Relaxed structures: IrPt3Si4

The amount of Ga in IrPt3Si4 was varied, by putting it in place of one Pt atom (site 2 of 3) in cells of 32 and 16 atoms. In each cell the atoms and the lattice relaxed.

Ga substituting for Pt (site 2 of 3) in IrPt3Si4 (Pm), 8.33% Ga, relaxed in r2SCAN:
32
Lattice="-5.4845 0 -5.9536 5.547 0 -6.0113 5.5157 -7.2277 -0.0288" pbc="T T T"
Pt 2.873 -5.421 -10.181
Pt 2.835 -1.789 -10.167
Si 0.986 -3.612 -9.432
Si 0.942 -0.066 -9.417
Si 4.636 -5.421 -8.493
Si 4.603 -1.799 -8.477
Si -0.913 -1.814 -8.448
Pt 8.294 -7.184 -7.87
Pt 2.789 -3.593 -7.853
Pt -2.727 -0.021 -7.824
Ir 5.553 -7.222 -7.184
Ir 5.553 -3.62 -7.184
Ir 0.021 -3.594 -7.13
Si 1.749 -5.421 -6.567
Si 7.265 -5.421 -6.512
Si 1.755 -1.795 -6.515
Si 3.79 -3.586 -5.571
Si -1.72 -3.609 -5.487
Si -1.725 -0.028 -5.542
Si 3.796 -0.004 -5.516
Pt 5.558 -1.837 -4.85
Pt 0.139 -5.421 -4.778
Pt 5.538 -5.421 -4.787
Pt 0.042 -1.777 -4.821
Ga 2.807 -5.421 -4.188
Pt 2.804 -1.825 -4.185
Si 0.911 -3.548 -3.435
Si 0.955 -0.002 -3.449
Si 4.648 -5.421 -2.437
Pt 2.747 -3.658 -1.859
Ir -0.011 -0.02 -1.147
Si 1.724 -1.819 -0.533

Ga substituting for Pt (site 2 of 3) in IrPt3Si4 (Pm), 8.33% Ga, relaxed in PBE:
32
Lattice="-5.5321 0 -5.9865 5.5922 0 -6.0419 5.5621 -7.2735 -0.0277" pbc="T T T"
Pt 2.892 -5.455 -10.229
Pt 2.854 -1.799 -10.217
Si 1.001 -3.633 -9.487
Si 0.943 -0.07 -9.472
Si 4.671 -5.455 -8.53
Si -0.926 -1.826 -8.49
Si 4.636 -1.81 -8.518
Pt 8.366 -7.22 -7.919
Pt 2.815 -3.616 -7.89
Pt -2.747 -0.02 -7.862
Ir 5.601 -7.269 -7.219
Ir 0.021 -3.611 -7.165
Ir 5.601 -3.641 -7.219
Si 1.745 -5.455 -6.618
Si 1.771 -1.802 -6.556
Si 7.323 -5.455 -6.548
Si 3.828 -3.614 -5.589
Si -1.734 -0.023 -5.561
Si -1.735 -3.631 -5.513
Si 3.827 -0.006 -5.541
Pt 5.6 -1.852 -4.879
Pt 0.038 -1.785 -4.852
Pt 0.13 -5.455 -4.81
Pt 5.584 -5.455 -4.815
Ga 2.813 -5.455 -4.194
Pt 2.824 -1.838 -4.203
Si 0.913 -3.567 -3.458
Si 0.971 -0.004 -3.473
Si 4.699 -5.455 -2.444
Pt 2.774 -3.691 -1.877
Ir -0.009 -0.025 -1.151
Si 1.741 -1.835 -0.542

Ga substituting for Pt (site 2 of 3) in IrPt3Si4 (Pm), 16.7% Ga, relaxed in r2SCAN:
16
Lattice="-5.5227 3.6367 0.0397 5.5227 3.6367 -0.0397 0.0432 -3.6367 -5.9704" pbc="T T T"
Si 3.807 0.044 -5.558
Si -1.715 -0.044 -5.518
Pt 0.15 -1.818 -4.772
Pt -0.006 1.818 -4.753
Pt 2.834 1.818 -4.202
Ga -2.712 1.818 -4.148
Si 0.909 0.053 -3.428
Si 0.909 3.583 -3.428
Si 4.609 1.818 -2.523
Si -0.895 1.818 -2.374
Pt -2.759 3.602 -1.86
Pt 2.764 3.671 -1.9
Ir 0.012 -0.028 -1.145
Ir 0.012 3.665 -1.145
Si 1.743 1.818 -0.571
Si 1.728 5.455 -0.518

Ga substituting for Pt (site 2 of 3) in IrPt3Si4 (Pm), 16.7% Ga, relaxed in PBE:
16
Lattice="-5.5687 3.6632 0.038 5.5687 3.6632 -0.038 0.0414 -3.6632 -6.0023" pbc="T T T"
Si 3.844 0.045 -5.577
Si -1.725 -0.045 -5.539
Pt 0.142 -1.832 -4.806
Pt -0.011 1.832 -4.783
Ga -2.746 1.832 -4.164
Pt 2.851 1.832 -4.218
Si 0.919 0.055 -3.452
Si 0.919 3.608 -3.452
Si 4.643 1.832 -2.533
Si -0.898 1.832 -2.378
Pt -2.777 3.628 -1.868
Pt 2.792 3.699 -1.906
Ir 0.016 -0.033 -1.15
Ir 0.016 3.696 -1.15
Si 1.74 1.832 -0.597
Si 1.744 5.495 -0.521
